Computed properties of NbTi2O6 (C222)

This crystal was built from HfTi2O6 (C2; itself made from TiO2 by substitution) by replacing Hf by Nb.

The geometry is from PBEsol (VASP, 520 eV cutoff) under symmetry constraints. Single-point runs followed with r2SCAN (VASP). Values from the machine-learned potential MACE-MPA-0 follow a separate relaxation.

Computing times, on virtual CPUs of a shared server
Method | k-points | One run
PBEsol (VASP) | 7×7×5 | 3.5 min on 4 CPUs
r2SCAN (VASP) | 7×7×5 | 9.7 min on 6 CPUs
MACE-MPA-0 | n/a | under 1 s on 1 CPU
One run is the wall time to compute the 9-atom cell from scratch, at fixed geometry with those k-points, plus any analysis of its bands, orbitals and charges, which differs between methods.

The density of states is a broadened average over interpolated bands, and can be 20% or more from the value at the Fermi level itself. PBEsol often misses the gap of magnetic compounds like this one. The spins were started parallel, and another order may lie lower.

The crystal is orthorhombic (C222). Its primitive cell in extended XYZ format, in Å:
9
Lattice="5.0687 -2.8926 0 5.0687 2.8926 0 0.0001 0 6.4335" pbc="T T T"
O 6.162 -1.047 1.078
O 2.205 0 3.217
O 6.162 1.047 5.355
O 3.975 -1.047 5.355
O 7.932 0 3.217
O 3.975 1.047 1.078
Ti 2.534 -1.446 4.256
Ti 2.534 1.446 2.178
Nb 5.069 0 0

Property | Method and value
Formation energy (eV/atom) | PBEsol gives −2.811, MACE-MPA-0 gives −2.955
Spin moment per atom (μB) | PBEsol gives 0.09, r2SCAN gives 0.11
Volume per atom (Å³) | PBEsol gives 20.96, MACE-MPA-0 gives 21.70
Bulk modulus (GPa) | MACE-MPA-0 gives 67
Density of states at E_F (states/eV per atom) | PBEsol gives 0.49, r2SCAN gives 0.37

It has no band gap in PBEsol, and the states at the Fermi level are mainly Ti d and Nb d.

At 0 K, MACE-MPA-0 finds it unstable, with imaginary vibration in a supercell of 72 atoms (down to 48i cm⁻¹).